Relaxed structures: AlGaNP

In AlGaNP, every P atom was replaced by As or Sb. Each began in the structure of AlGaNP, and the atoms and the lattice relaxed within its symmetry.

AlGaNP (Pc), relaxed in PBE (Quantum ESPRESSO):
{"group": "Pc", "cell": {"a": 5.857, "b": 7.048, "c": 6.086, "beta": 90.03}, "sites": [["Al", "2a", 0.0436, 0.3777, 0.8347], ["Al", "2a", 0.4525, 0.3795, 0.5029], ["Ga", "2a", 0.0295, 0.1244, 0.33], ["Ga", "2a", 0.4643, 0.1288, 0.9968], ["N", "2a", 0.124, 0.1327, 0.9925], ["N", "2a", 0.1288, 0.3858, 0.5091], ["P", "2a", 0.6246, 0.1292, 0.3368], ["P", "2a", 0.6368, 0.3792, 0.8305]]}

AlGaNAs (Pc), held on the lattice of AlGaNP, relaxed in PBE (Quantum ESPRESSO):
{"group": "Pc", "cell": {"a": 5.857, "b": 7.048, "c": 6.086, "beta": 90.03}, "sites": [["Al", "2a", 0.0535, 0.378, 0.8363], ["Al", "2a", 0.4391, 0.3797, 0.5033], ["As", "2a", 0.6296, 0.1303, 0.338], ["As", "2a", 0.6429, 0.382, 0.8289], ["Ga", "2a", 0.0418, 0.1239, 0.3286], ["Ga", "2a", 0.4537, 0.1306, 0.9953], ["N", "2a", 0.1204, 0.1336, 0.9904], ["N", "2a", 0.123, 0.3887, 0.5126]]}
